Relaxed structures: HgGe2S2

In HgGe2S2, one S atom in 14 was replaced by P or Se. All runs used one cell of 35 atoms, in which the atoms and the lattice relaxed.

HgGe2S2 (R-3m), relaxed in mBEEF (VASP) (doubtful: it relaxed to a cell whose proportions differ from the given one's by over 8%):
{"group": "R-3m", "cell": {"a": 3.615, "c": 35.471}, "sites": [["Ge", "6c", 0, 0, 0.1956], ["Hg", "3a", 0, 0, 0], ["S", "6c", 0, 0, 0.4365]]}

P substituting for S in HgGe2S2 (R-3m), 1 in 14, relaxed in r2SCAN (VASP) (doubtful: two programs disagree under PBEsol):
{"group": "R3", "cell": {"a": 9.444, "c": 32.317}, "sites": [["Ge", "3a", 0, 0, 0.3411], ["Ge", "3a", 0, 0, 0.9459], ["Ge", "9b", 0.0434, 0.8059, 0.0068], ["Ge", "9b", 0.0456, 0.8177, 0.6103], ["Ge", "9b", 0.1422, 0.4289, 0.3405], ["Ge", "9b", 0.1438, 0.4286, 0.9455], ["Hg", "3a", 0, 0, 0.1427], ["Hg", "9b", 0.0475, 0.8098, 0.8099], ["Hg", "9b", 0.1429, 0.4291, 0.1435], ["P", "3a", 0, 0, 0.5693], ["S", "3a", 0, 0, 0.7126], ["S", "9b", 0.0478, 0.8113, 0.2403], ["S", "9b", 0.0485, 0.8099, 0.3794], ["S", "9b", 0.1421, 0.4281, 0.7126], ["S", "9b", 0.1436, 0.4311, 0.5739]]}

P substituting for S in HgGe2S2 (R-3m), 1 in 14, relaxed in PBEsol (GPAW) (doubtful: two programs disagree under PBEsol):
{"group": "R3", "cell": {"a": 9.374, "c": 31.048}, "sites": [["Ge", "3a", 0, 0, 0.3417], ["Ge", "3a", 0, 0, 0.9455], ["Ge", "9b", 0.0429, 0.8052, 0.0071], ["Ge", "9b", 0.0453, 0.8179, 0.6095], ["Ge", "9b", 0.1422, 0.4287, 0.3408], ["Ge", "9b", 0.1436, 0.4286, 0.9451], ["Hg", "3a", 0, 0, 0.1427], ["Hg", "9b", 0.0514, 0.8148, 0.81], ["Hg", "9b", 0.144, 0.4302, 0.1447], ["P", "3a", 0, 0, 0.5653], ["S", "3a", 0, 0, 0.7151], ["S", "9b", 0.0476, 0.8113, 0.2376], ["S", "9b", 0.0484, 0.8096, 0.3822], ["S", "9b", 0.1417, 0.4287, 0.7151], ["S", "9b", 0.1438, 0.4311, 0.5712]]}

P substituting for S in HgGe2S2 (R-3m), 1 in 14, relaxed in GAM (VASP) (doubtful: it relaxed to a cell whose proportions differ from the given one's by over 8%):
{"group": "R3", "cell": {"a": 9.704, "c": 36.883}, "sites": [["Ge", "3a", 0, 0, 0.5111], ["Ge", "3a", 0, 0, 0.9172], ["Ge", "9b", 0.0464, 0.2374, 0.1785], ["Ge", "9b", 0.0495, 0.2383, 0.584], ["Ge", "9b", 0.1406, 0.7123, 0.5113], ["Ge", "9b", 0.1503, 0.7126, 0.9178], ["Hg", "3a", 0, 0, 0.7146], ["Hg", "9b", 0.0478, 0.2378, 0.38], ["Hg", "9b", 0.1438, 0.7154, 0.7144], ["P", "3a", 0, 0, 0.2855], ["S", "3a", 0, 0, 0.1451], ["S", "9b", 0.0463, 0.2364, 0.9504], ["S", "9b", 0.0494, 0.2405, 0.811], ["S", "9b", 0.1445, 0.7167, 0.1444], ["S", "9b", 0.1447, 0.716, 0.2838]]}

Se substituting for S in HgGe2S2 (R-3m), 1 in 14, relaxed in r2SCAN (VASP) (doubtful: two programs disagree under PBEsol):
{"group": "R3", "cell": {"a": 9.551, "c": 32.424}, "sites": [["Ge", "3a", 0, 0, 0.2305], ["Ge", "3a", 0, 0, 0.6255], ["Ge", "9b", 0.0465, 0.2373, 0.2924], ["Ge", "9b", 0.0476, 0.2376, 0.8974], ["Ge", "9b", 0.14, 0.7153, 0.6265], ["Ge", "9b", 0.1427, 0.7142, 0.2306], ["Hg", "3a", 0, 0, 0.4287], ["Hg", "9b", 0.0456, 0.2447, 0.096], ["Hg", "9b", 0.1401, 0.7115, 0.4283], ["S", "3a", 0, 0, 0.8591], ["S", "9b", 0.0462, 0.2355, 0.664], ["S", "9b", 0.0485, 0.2385, 0.526], ["S", "9b", 0.1431, 0.712, 0.9974], ["S", "9b", 0.1432, 0.7145, 0.8592], ["Se", "3a", 0, 0, 0.0031]]}

Se substituting for S in HgGe2S2 (R-3m), 1 in 14, relaxed in PBEsol (GPAW) (doubtful: two programs disagree under PBEsol):
{"group": "R3", "cell": {"a": 9.491, "c": 31.204}, "sites": [["Ge", "3a", 0, 0, 0.2302], ["Ge", "3a", 0, 0, 0.6252], ["Ge", "9b", 0.0464, 0.2369, 0.2927], ["Ge", "9b", 0.0483, 0.2379, 0.8974], ["Ge", "9b", 0.1413, 0.7149, 0.6275], ["Ge", "9b", 0.1422, 0.7147, 0.2307], ["Hg", "3a", 0, 0, 0.4288], ["Hg", "9b", 0.0332, 0.4043, 0.7607], ["Hg", "9b", 0.1158, 0.6834, 0.4276], ["S", "3a", 0, 0, 0.857], ["S", "9b", 0.045, 0.2341, 0.6661], ["S", "9b", 0.0484, 0.2383, 0.5243], ["S", "9b", 0.143, 0.7117, 0.0001], ["S", "9b", 0.1435, 0.7148, 0.8568], ["Se", "3a", 0, 0, 0.0072]]}
